NiNbO4 (P2/c)

This crystal was built from FeNbO4 (P2/c) by replacing Fe by Ni.

Method
Structure relaxed by r2SCAN in our DFT code. Also run on that structure: the hybrid HSE06 (our DFT code). Relaxed separately: PBEsol (our DFT code) and the machine-learned potential CHGNet 0.3.0.

Computing times, on virtual CPUs of a shared Intel Xeon (Granite Rapids) server
Method | k-points | One run
r2SCAN (our DFT code) | 7×6×6 | 2.5 min on 4 CPUs
r2SCAN (VASP) | 7×6×6 | not given
PBEsol (our DFT code) | 7×6×6 | 4.1 min on 2 CPUs
r2SCAN (our DFT code, second run) | 7×6×6 | 3 min on 2 CPUs
HSE06 (our DFT code) | 4×3×4 | 2.6 min on 4 CPUs
CHGNet 0.3.0 | n/a | under 1 s on 1 CPU
One run is the wall time to compute the 12-atom cell from scratch, at fixed geometry with those k-points, plus any analysis of its bands, orbitals and charges, which differs between methods.

The density of states is a broadened average over interpolated bands, and can be 20% or more from the value at the Fermi level itself. Bulk NiNbO4 was computed with parallel spins. At its relaxed geometry under PBEsol, the lower of two antiparallel starts ends about 25 meV per magnetic atom higher, and no other order was tried.

Structure
The crystal is monoclinic (P2/c). Its primitive cell in extended XYZ format, in Å:
12
Lattice="4.523 0 -0.0975 0 5.4338 0 -0.2592 0 5.0209" pbc="T T T"
O 3.062 3.27 4.515
O 1.072 3.27 2.919
O 1.202 2.164 0.409
O 3.192 2.164 2.004
O 3.235 0.619 4.512
O 0.899 0.619 2.922
O 1.029 4.815 0.411
O 3.364 4.815 2.002
Ni 2.197 3.529 1.206
Ni 2.067 1.905 3.717
Nb -0.065 1.026 1.255
Nb -0.194 4.408 3.766

Properties
Property | Method and value
Band gap (eV) | r2SCAN gives 0.13, HSE06 gives 1.59, PBEsol gives 0.00
Formation energy (eV/atom) | r2SCAN gives −2.069, PBEsol gives −1.846
Spin moment per atom (μB) | r2SCAN gives 0.17, HSE06 gives 0.17, PBEsol gives 0.17
Volume per atom (Å³) | r2SCAN gives 10.27, PBEsol gives 10.12, CHGNet 0.3.0 gives 11.22
Bulk modulus (GPa) | CHGNet 0.3.0 gives 79
Density of states within 0.4 eV of E_F (states/eV per atom) | PBEsol gives 0.34

The r2SCAN gap is so narrow that the bands may be crossed or inverted.

Stability
At 0 K, CHGNet 0.3.0 finds it unstable, with imaginary vibration in a supercell of 48 atoms (down to 84i cm⁻¹).